BaCd2O3 (Immm)

BaCd2O3 was built from BaSr2O3 (Immm) by replacing Sr by Cd.

Method
Our DFT code relaxed the cell in HSE06, with our DFT code's soft PAW datasets, plane waves to 420 eV, Gaussian smearing of 0.02 eV. A copy was also relaxed with r2SCAN (our DFT code), Hartree-Fock+SOC (our DFT code) and the machine-learned potential MACE-MPA-0.

Computing times, on virtual CPUs of a shared AMD EPYC server
Method | k-points | One run
HSE06 (our DFT code) | 7×7×7 | 35 s on 4 CPUs
r2SCAN (our DFT code) | 7×7×7 | 36 s on 1 CPU
r2SCAN+rVV10 (our DFT code) | 7×7×7 | 21 s on 1 CPU
HLE17 (VASP) | 7×7×7 | not given
Hartree-Fock+SOC (our DFT code) | 5×5×5 | 2.9 min on 6 CPUs
MACE-MPA-0 | n/a | under 1 s on 1 CPU
One run is the wall time to compute the 6-atom cell from scratch, at fixed geometry with those k-points, plus any analysis of its bands, orbitals and charges, which differs between methods. Semilocal runs correct the energies, forces and stresses of Hartree-Fock+SOC (our DFT code) for a coarse k-mesh, and a single run's time leaves them out.

A machine-learned potential finds that this structure, once disturbed, distorts and gains at least 79 meV per atom. Hartree-Fock is exact exchange with no correlation, and so no screening. Hartree-Fock typically makes a semiconductor's gap 5.9 eV too wide.

Structure
The crystal is orthorhombic (Immm). Its primitive cell in fractional coordinates:
a, b, c = 3.456, 5.186, 6.066 Å; α, β, γ = 115.31°, 106.55°, 90°
O 0 0.5 0
O 0.3082 0.8082 0.6164
O 0.6918 0.1918 0.3836
Cd 0.6692 0.6692 0.3385
Cd 0.3308 0.3308 0.6615
Ba 0 0 0

Ba has 6 O at 2.59 to 2.64 Å; Cd has 6 O at 2.25 to 2.60 Å.

Stability
At 0 K, HSE06 finds it unstable, with imaginary vibration at the zone centre (down to 180i cm⁻¹).

Properties
Band gap (eV): HSE06 gives 1.86, r2SCAN gives 1.09, Hartree-Fock+SOC gives 9.49
Formation energy (eV/atom): HSE06 gives −1.482, r2SCAN gives −1.686, MACE-MPA-0 gives −1.579
Volume per atom (Å³): HSE06 gives 15.55, r2SCAN gives 15.58, Hartree-Fock+SOC gives 16.18, MACE-MPA-0 gives 16.26
Bulk modulus (GPa): MACE-MPA-0 gives 93
Harmonic-mean electron mass (m_e): r2SCAN gives 0.236
Shear modulus (GPa): MACE-MPA-0 gives 31
Debye temperature from elasticity (K): MACE-MPA-0 gives 277

In HSE06 the gap is direct. LDA in our DFT code disagrees on the bulk modulus, giving 119 GPa.